CsK4CuO2S (P4/mmm)

CsK4CuO2S was modelled from RbK4CuO2Se (P4/mmm) by replacing Se by S, then replacing Rb by Cs.

Structure relaxed by HSE06 in our DFT code. Relaxed separately: r2SCAN (our DFT code), the hybrid HISS+SOC (our DFT code) and PBEsol+U (VASP; U = 7 eV on Cu d).

Computing times, on virtual CPUs of a shared AMD EPYC server
Method | k-points | One run
HSE06 (our DFT code) | 5×5×3 | 65 s on 2 CPUs
r2SCAN (our DFT code) | 5×5×3 | 39 s on 1 CPU
PBEsol+U (VASP) | 5×5×3 | not given
r2SCAN+D3(BJ) (GPAW) | 5×5×3 | not given
MS-B86bl (VASP) | 5×5×3 | not given
HISS+SOC (our DFT code) | 3×3×2 | 2.9 min on 2 CPUs
G0W0@PBEsol (VASP) | 3×3×2 | not given
evGW0@r2SCAN (VASP) | 2×2×1 | not given
One run is the wall time to compute the 9-atom cell from scratch, at fixed geometry with those k-points, plus any analysis of its bands, orbitals and charges, which differs between methods. Semilocal runs correct the energies, forces and stresses of HISS+SOC (our DFT code) for a coarse k-mesh, and a single run's time leaves them out.

The formation energy's elemental references include the S8 molecule. HISS is a doubly range-separated hybrid on PBE, with exact exchange only at middle range.

Band gap (eV): HSE06 gives 2.66, r2SCAN gives 1.52, HISS+SOC gives 3.21, PBEsol+U gives 1.66
Formation energy (eV/atom): HSE06 gives −1.066, r2SCAN gives −1.200
Volume per atom (Å³): HSE06 gives 28.54, r2SCAN gives 28.25, HISS+SOC gives 28.06, PBEsol+U gives 27.58
Bulk modulus (GPa): HISS+SOC gives 28
Harmonic-mean electron mass (m_e): HISS+SOC gives 0.787, PBEsol+U gives 0.606
Harmonic-mean hole mass (m_e): HISS+SOC gives 3.42
Shear modulus (GPa): HISS+SOC gives 12
Debye temperature from elasticity (K): HISS+SOC gives 228

In HSE06 the gap is nearly direct. The self-consistent evGW0@r2SCAN in the program VASP gives a band gap of 2.89 eV.

At 0 K, HSE06 finds no imaginary vibration at the zone centre, though the machine-learned potential MACE-MPA-0 finds it unstable, with imaginary vibration in a supercell of 36 atoms (down to 49i cm⁻¹).

Tetragonal, P4/mmm (No. 123), with a = 5.245 Å, c = 9.337 Å
O 2g (0, 0, 0.308)
K 4i (0, 1/2, 0.256)
Cu 1b (0, 0, 1/2)
S 1c (1/2, 1/2, 0)
Cs 1a (0, 0, 0)